Crystal record: AgIn2SbTe2 (Cmc21)

The starting structure is a calculated one from the Alexandria database (agm004751422).

HSE06: hybrid DFT (our DFT code), gave the structure
r2SCAN: meta-GGA DFT (our DFT code), relaxed for itself
r2SCAN+SOC: meta-GGA DFT (our DFT code), at the HSE06 geometry

Computing times, on virtual CPUs of a shared AMD EPYC server
Method | k-points | One run
HSE06 (our DFT code) | 4×4×4 | 3.1 min on 6 CPUs
HSE06 (VASP) | 2×2×2 | not given
r2SCAN (our DFT code) | 4×4×4 | 2.7 min on 2 CPUs
MS1 (VASP) | 4×4×4 | not given
r2SCAN+SOC (our DFT code) | 4×4×4 | 4.3 min on 4 CPUs
One run is the wall time to compute the 12-atom cell from scratch, at fixed geometry with those k-points, plus any analysis of its bands, orbitals and charges, which differs between methods. Semilocal runs correct the energies, forces and stresses of HSE06 (VASP) for a coarse k-mesh, and a single run's time leaves them out.

The crystal is orthorhombic (Cmc21). Its primitive cell in extended XYZ format, in Å:
12
Lattice="-6.9238 -3.9791 0 6.9238 -3.9791 0 0 0 7.6061" pbc="T T T"
Ag 0 -1.389 0.01
Ag 0 -6.569 3.813
In 2.145 -2.569 3.917
In -2.145 -5.389 0.114
In -2.145 -2.569 3.917
In 2.145 -5.389 0.114
Sb 0 -1.147 4.904
Sb 0 -6.811 1.101
Te 2.34 -2.673 1.023
Te -2.34 -5.285 4.826
Te -2.34 -2.673 1.023
Te 2.34 -5.285 4.826

In has 1 Sb at 2.76 and 3 Te at 2.87 to 2.90 Å; Ag has 2 Sb at 2.72 to 2.76 and 2 Te at 2.85 Å.

At 0 K, PBEsol in our DFT code finds no imaginary vibration at the zone centre.

Method | Band gap (eV) | Formation energy (eV/atom) | Volume per atom (Å³)
HSE06 | 0.44 | −0.268 | 34.92
r2SCAN | 0.23 | −0.255 | 34.89
r2SCAN+SOC | 0.15 | n/a | n/a

In HSE06 the gap is indirect. PBEsol in our DFT code disagrees on the formation energy, giving −0.107 eV/atom.